Relaxed structures: La2Zr2GeO9

In La2Zr2GeO9, one O atom in 18 (site 3 of 7) was replaced by N or P. All runs used one cell of 28 atoms, in which the atoms and the lattice relaxed.

La2Zr2GeO9 (C2/m), relaxed in HSE06:
{"group": "C2/m", "cell": {"a": 17.589, "b": 6.144, "c": 7.845, "beta": 111.05}, "sites": [["Ge", "4i", 0.1679, 0.5, 0.9888], ["La", "4i", 0.1049, 0, 0.6838], ["La", "4i", 0.2106, 0, 0.3164], ["O", "4h", 0, 0.274, 0.5], ["O", "4i", 0.0155, 0, 0.1834], ["O", "4i", 0.0237, 0.5, 0.1857], ["O", "4i", 0.1551, 0.5, 0.758], ["O", "4i", 0.2325, 0, 0.8689], ["O", "8j", 0.1239, 0.2565, 0.0327], ["O", "8j", 0.1648, 0.2518, 0.4863], ["Zr", "4g", 0, 0.2437, 0], ["Zr", "4i", 0.0844, 0.5, 0.4591]]}

La2Zr2GeO9 (C2/m), relaxed in r2SCAN+D3(BJ)-ATM:
{"group": "C2/m", "cell": {"a": 17.597, "b": 6.135, "c": 7.828, "beta": 110.92}, "sites": [["Ge", "4i", 0.1676, 0.5, 0.9881], ["La", "4i", 0.1047, 0, 0.6848], ["La", "4i", 0.2101, 0, 0.3144], ["O", "4h", 0, 0.2727, 0.5], ["O", "4i", 0.0178, 0, 0.1865], ["O", "4i", 0.0236, 0.5, 0.1858], ["O", "4i", 0.155, 0.5, 0.7572], ["O", "4i", 0.2334, 0, 0.8669], ["O", "8j", 0.1236, 0.254, 0.029], ["O", "8j", 0.1649, 0.2508, 0.4855], ["Zr", "4g", 0, 0.2433, 0], ["Zr", "4i", 0.0847, 0.5, 0.4593]]}

N substituting for O (site 3 of 7) in La2Zr2GeO9 (C2/m), 1 in 18, spin-polarized, relaxed in HSE06:
28
Lattice="0 6.1588 0 -2.8545 0 7.3641 8.7803 -3.0794 0.026" pbc="T T T"
Zr 0.005 1.502 0.015
Zr 0.005 4.657 0.015
Ge 5.796 0 0.051
O 2.111 1.572 0.229
O 2.111 4.586 0.229
O 4.361 3.079 0.962
O -0.19 0 1.368
O -0.086 3.079 1.376
N 5.238 0 1.78
La 2.701 0 2.361
La 6.03 3.079 2.407
Zr 0.147 3.079 3.389
O 1.488 1.578 3.598
O 1.488 4.581 3.598
O 7.33 -1.392 3.721
O 7.33 1.392 3.721
O 4.433 -1.552 3.799
O 4.433 1.552 3.799
Zr 5.725 0 4.038
La -0.137 0 5.087
La 3.099 3.079 5.056
O 0.561 3.079 5.598
O 6.045 0 6.046
O 6.188 3.079 6.064
O 1.744 0 6.192
O 3.857 -1.507 7.155
O 3.857 1.507 7.155
Ge 0.146 3.079 7.292

N substituting for O (site 3 of 7) in La2Zr2GeO9 (C2/m), 1 in 18, spin-polarized, relaxed in PBEsol:
28
Lattice="0 6.128 0 -2.8262 0 7.3173 8.7511 -3.064 0.0483" pbc="T T T"
Zr -0.004 1.492 0.01
Zr -0.004 4.636 0.01
Ge 5.761 0 0.09
O 2.106 1.531 0.223
O 2.106 4.597 0.223
O 4.333 3.064 0.999
O -0.189 0 1.382
O -0.085 3.064 1.368
N 5.221 0 1.821
La 2.708 0 2.34
La 6.043 3.064 2.386
Zr 0.165 3.064 3.373
O 1.511 1.563 3.584
O 1.511 4.565 3.584
O 7.325 -1.398 3.722
O 7.325 1.398 3.722
O 4.426 -1.559 3.783
O 4.426 1.559 3.783
Zr 5.721 0 4.013
La 3.099 3.064 5.034
La -0.129 0 5.061
O 0.578 3.064 5.557
O 6.044 0 6.024
O 6.171 3.064 6.02
O 1.759 0 6.147
O 3.847 -1.53 7.144
O 3.847 1.53 7.144
Ge 0.155 3.064 7.256

N substituting for O (site 3 of 7) in La2Zr2GeO9 (C2/m), 1 in 18, spin-polarized, relaxed in r2SCAN:
28
Lattice="0 6.1617 0 -2.858 0 7.3698 8.8001 -3.0808 0.0295" pbc="T T T"
Zr 0.002 1.501 0.012
Zr 0.002 4.66 0.012
Ge 5.804 0 0.071
O 2.119 1.559 0.195
O 2.119 4.602 0.195
O 4.341 3.081 0.985
O -0.156 0 1.385
O -0.072 3.081 1.378
N 5.239 0 1.792
La 2.701 0 2.357
La 6.064 3.081 2.384
Zr 0.153 3.081 3.393
O 1.497 1.574 3.602
O 1.497 4.587 3.602
O 7.351 -1.4 3.727
O 7.351 1.4 3.727
O 4.439 -1.557 3.806
O 4.439 1.557 3.806
Zr 5.735 0 4.035
La -0.132 0 5.102
La 3.118 3.081 5.068
O 0.57 3.081 5.599
O 6.045 0 6.051
O 6.165 3.081 6.054
O 1.791 0 6.172
O 3.86 -1.522 7.211
O 3.86 1.522 7.211
Ge 0.144 3.081 7.29

N substituting for O (site 3 of 7) in La2Zr2GeO9 (C2/m), 1 in 18, spin-polarized, relaxed in r2SCAN+D3(BJ)-ATM:
28
Lattice="0 6.1483 0 -2.8468 0 7.3465 8.7837 -3.0742 0.0364" pbc="T T T"
Zr 0.003 1.497 0.013
Zr 0.003 4.651 0.013
Ge 5.794 0 0.072
O 2.117 1.55 0.196
O 2.117 4.598 0.196
O 4.333 3.074 0.986
O -0.154 0 1.388
O -0.073 3.074 1.374
N 5.233 0 1.791
La 2.7 0 2.35
La 6.058 3.074 2.381
Zr 0.156 3.074 3.387
O 1.497 1.569 3.593
O 1.497 4.579 3.593
O 7.339 -1.399 3.723
O 7.339 1.399 3.723
O 4.431 -1.555 3.798
O 4.431 1.555 3.798
Zr 5.726 0 4.027
La -0.129 0 5.087
La 3.114 3.074 5.062
O 0.569 3.074 5.583
O 6.044 0 6.039
O 6.156 3.074 6.036
O 1.801 0 6.146
O 3.857 -1.524 7.195
O 3.857 1.524 7.195
Ge 0.148 3.074 7.272

P substituting for O (site 3 of 7) in La2Zr2GeO9 (C2/m), 1 in 18, spin-polarized, relaxed in HSE06:
28
Lattice="0 6.1254 0 -3.0416 0 7.8293 8.8061 -3.0627 -0.1771" pbc="T T T"
Ge 3.13 3.063 -0.063
Zr 0.132 1.493 0.014
Zr 0.132 4.633 0.014
O 2.188 1.636 0.417
O 2.188 4.489 0.417
O 4.642 3.063 0.77
O 0.017 0 1.382
O -0.215 3.063 1.405
P 5.126 0 1.575
La 2.346 0 2.569
La 5.656 3.063 2.751
Zr -0.164 3.063 3.427
O 1.164 1.612 3.805
O 1.164 4.513 3.805
O 7.135 -1.386 3.859
O 7.135 1.386 3.859
O 4.243 -1.516 3.983
O 4.243 1.516 3.983
Zr 5.565 0 4.374
La -0.273 0 5.343
La 2.78 3.063 5.366
O 0.415 3.063 6.046
O 1.807 0 6.076
O 6.161 0 6.298
O -2.53 0 6.52
O 3.902 -1.476 7.057
O 3.902 1.476 7.057
Ge 2.948 0 7.368

P substituting for O (site 3 of 7) in La2Zr2GeO9 (C2/m), 1 in 18, spin-polarized, relaxed in PBEsol:
28
Lattice="0 6.0917 0 -3.0384 0 7.7115 8.7889 -3.0458 -0.1776" pbc="T T T"
Zr 0.153 1.485 0.043
Zr 0.153 4.607 0.043
O 2.22 1.611 0.455
O 2.22 4.481 0.455
O 4.745 3.046 0.575
O 0.03 0 1.416
O -0.241 3.046 1.409
P 5.11 0 1.568
La 2.356 0 2.571
La 5.613 3.046 2.682
Zr -0.193 3.046 3.436
O 7.071 -1.401 3.804
O 7.071 1.401 3.804
O 1.142 1.591 3.772
O 1.142 4.5 3.772
O 4.186 -1.513 3.892
O 4.186 1.513 3.892
Zr 5.521 0 4.327
La -0.29 0 5.266
La 2.741 3.046 5.318
O 0.325 3.046 5.87
O 1.817 0 5.954
O 6.226 0 6.217
O -2.508 0 6.417
O 3.935 -1.472 6.905
O 3.935 1.472 6.905
Ge 2.961 0 7.258
Ge 0.091 3.046 7.622

P substituting for O (site 3 of 7) in La2Zr2GeO9 (C2/m), 1 in 18, spin-polarized, relaxed in r2SCAN:
28
Lattice="0 6.1385 0 -3.0521 0 7.7471 8.8508 -3.0693 -0.1697" pbc="T T T"
Zr 0.133 1.497 0.043
Zr 0.133 4.642 0.043
O 2.216 1.629 0.398
O 2.216 4.51 0.398
O 4.705 3.069 0.635
O 0.005 0 1.416
O -0.211 3.069 1.424
P 5.138 0 1.55
La 2.376 0 2.594
La 5.697 3.069 2.687
Zr -0.159 3.069 3.461
O 7.156 -1.404 3.831
O 7.156 1.404 3.831
O 1.18 1.612 3.784
O 1.18 4.527 3.784
O 4.254 -1.525 3.933
O 4.254 1.525 3.933
Zr 5.586 0 4.335
La -0.286 0 5.334
La 2.798 3.069 5.34
O 0.348 3.069 5.913
O 1.863 0 5.964
O 6.213 0 6.25
O 6.293 3.069 6.281
O 3.942 -1.477 6.992
O 3.942 1.477 6.992
Ge 2.976 0 7.285
Ge 0.081 3.069 7.651

P substituting for O (site 3 of 7) in La2Zr2GeO9 (C2/m), 1 in 18, spin-polarized, relaxed in r2SCAN+D3(BJ)-ATM:
28
Lattice="0 6.1254 0 -3.0412 0 7.7007 8.837 -3.0627 -0.1618" pbc="T T T"
Zr 0.135 1.493 0.053
Zr 0.135 4.632 0.053
O 2.22 1.622 0.407
O 2.22 4.504 0.407
O 4.72 3.063 0.589
O -0.008 0 1.424
O -0.218 3.063 1.423
P 5.133 0 1.544
La 2.382 0 2.591
La 5.694 3.063 2.663
Zr -0.161 3.063 3.46
O 7.138 -1.406 3.816
O 7.138 1.406 3.816
O 1.18 1.607 3.767
O 1.18 4.519 3.767
O 4.243 -1.524 3.908
O 4.243 1.524 3.908
Zr 5.573 0 4.319
La -0.285 0 5.309
La 2.793 3.063 5.319
O 1.874 0 5.919
O 0.327 3.063 5.863
O 6.222 0 6.225
O 6.292 3.063 6.252
O 3.95 -1.474 6.949
O 3.95 1.474 6.949
Ge 2.984 0 7.24
Ge 0.086 3.063 7.604
